La3Ni2 (I4/mmm)

This crystal was modelled from La3Cu2 (I4/mmm) by replacing Cu by Ni.

Method
PBEsol: plane-wave DFT (our DFT code), gave the structure
HSE06: hybrid DFT (our DFT code), relaxed for itself
SevenNet-l3i5: machine-learned potential, relaxed for itself
r2SCAN: meta-GGA DFT (VASP), relaxed for itself

Computing times, on virtual CPUs of a shared AMD EPYC server
Method | k-points | One run
PBEsol (our DFT code) | 10×10×10 | 37 s on 1 CPU
r2SCAN (VASP) | 10×10×10 | not given
HSE06 (our DFT code) | 8×8×8 | 62 s on 8 CPUs
SevenNet-l3i5 | n/a | under 1 s on 1 CPU
PBEsol+DMFT (w2dynamics) | 10×10×10 | not given
One run is the wall time to compute the 5-atom cell from scratch, at fixed geometry with those k-points, plus any analysis of its bands, orbitals and charges, which differs between methods. DMFT's k-points and times are for primitive cells, which can have fewer atoms, and one run covers its bands and all the iterations of its loop.

A machine-learned potential finds that this structure, once disturbed, distorts and gains at least 92 meV per atom. The properties listed below are for a state with no moment on Ni. HSE06 tends to make a metal's bands too wide and its moments too large, so a GGA is often nearer to measurement. The density of states is a broadened average over interpolated bands, and can be 20% or more from the value at the Fermi level itself.

Structure
The crystal is tetragonal (I4/mmm). Its primitive cell in POSCAR format:
La3Ni2
1.0
0 -3.5051 0
-3.5051 0 0
1.7525 -1.7525 -9.8432
Ni La
2 3
Direct
0.4098 0.5902 0.1805
0.5902 0.4098 0.8195
0 0 0
0.1711 0.8289 0.6579
0.8289 0.1711 0.3421

Properties
Property | Method and value
Formation energy (eV/atom) | PBEsol gives −0.144, HSE06 gives −0.162, SevenNet-l3i5 gives −0.262, r2SCAN gives −0.161
Volume per atom (Å³) | PBEsol gives 24.19, HSE06 gives 26.02, SevenNet-l3i5 gives 25.38, r2SCAN gives 25.92
Bulk modulus (GPa) | PBEsol gives 43
Density of states at E_F (states/eV per atom) | PBEsol gives 1.23, HSE06 gives 0.89, r2SCAN gives 1.12
Shear modulus (GPa) | PBEsol gives 11
Debye temperature from elasticity (K) | PBEsol gives 143

It has no band gap in PBEsol, and the states at the Fermi level are mainly La d. It has none in HSE06 either. Local-orbital PBEsol in the program SIESTA disagrees on the formation energy, giving 0.021 eV/atom. Dynamical mean-field theory (PBEsol+DMFT in w2dynamics; U = 8.5 eV and J = 0.93 eV on Ni d; no 4f states) describes the paramagnet at 600 K. Such results depend on U and J. The paramagnet is a Fermi liquid. It has a mass enhancement of 1.1 and no large unscreened d moment.

Stability
At 0 K, PBEsol finds no imaginary vibration at the zone centre, though SevenNet-l3i5 finds it unstable, with imaginary vibration at the zone centre (down to 26i cm⁻¹).